Relaxed structures: CoNi2Fe

In CoNi2Fe, every Ni atom was replaced by Pd or Pt. Each began in the structure of CoNi2Fe, and the atoms and the lattice relaxed within its symmetry.

CoPt2Fe (P4/mmm), spin-polarized, relaxed in PBE:
{"group": "P4/mmm", "cell": {"a": 3.828, "c": 3.762}, "sites": [["Co", "1c", 0.5, 0.5, 0], ["Fe", "1a", 0, 0, 0], ["Pt", "2e", 0, 0.5, 0.5]]}

CoPt2Fe (P4/mmm), held on the lattice of CoNi2Fe, spin-polarized, relaxed in PBE:
{"group": "P4/mmm", "cell": {"a": 3.507, "c": 3.608}, "sites": [["Co", "1c", 0.5, 0.5, 0], ["Fe", "1a", 0, 0, 0], ["Pt", "2e", 0, 0.5, 0.5]]}
